Computed properties of Fe6CoPdNi2 (P4mm)

The starting structure is that of Fe3Ni2 (P4/mmm), with 1/4 of the Ni replaced by Co and 1/4 of the Ni replaced by Pd in one ordered arrangement.

We optimised the atoms and lattice with plane-wave r2SCAN in VASP, keeping the symmetry. For comparison we relaxed it with PBEsol (VASP) and the machine-learned potential MACE-MPA-0.

Computing times, on virtual CPUs of a shared Intel Xeon server
Method | k-points | One run
r2SCAN (VASP) | 11×11×2 | not given
r2SCAN (GPAW) | 11×11×2 | 20 min on 8 CPUs
PBEsol (VASP) | 11×11×2 | not given
MACE-MPA-0 | n/a | under 1 s on 1 CPU
One run is the wall time to compute the 10-atom cell from scratch, at fixed geometry with those k-points, plus any analysis of its bands, orbitals and charges, which differs between methods.

r2SCAN tends to overstate a metal's moments. The density of states is a broadened average over interpolated bands, and can be 20% or more from the value at the Fermi level itself. The spins were started parallel, and another order may lie lower.

data_Fe6CoPdNi2
_symmetry_space_group_name_H-M 'P4mm'
_symmetry_Int_Tables_number 99
_cell_length_a 2.731
_cell_length_b 2.731
_cell_length_c 16.008
_cell_angle_alpha 90
_cell_angle_beta 90
_cell_angle_gamma 90
loop_
_atom_site_label
_atom_site_fract_x
_atom_site_fract_y
_atom_site_fract_z
Fe1 0 0 0.9125
Fe2 0 0 0.1021
Fe3 0 0 0.286
Fe4 0 0 0.4839
Fe5 0 0 0.7151
Fe6 0.5 0.5 0.007
Co1 0.5 0.5 0.1952
Ni1 0.5 0.5 0.3805
Ni2 0.5 0.5 0.8183
Pd1 0.5 0.5 0.5994

Property | Method and value
Formation energy (eV/atom) | r2SCAN gives −0.073, PBEsol gives 0.029, MACE-MPA-0 gives 0.010
Bulk modulus (GPa) | MACE-MPA-0 gives 180
Density of states within 0.4 eV of E_F (states/eV per atom) | r2SCAN gives 0.70, PBEsol gives 1.00

At 0 K, MACE-MPA-0 finds a vibration that is very soft or unstable.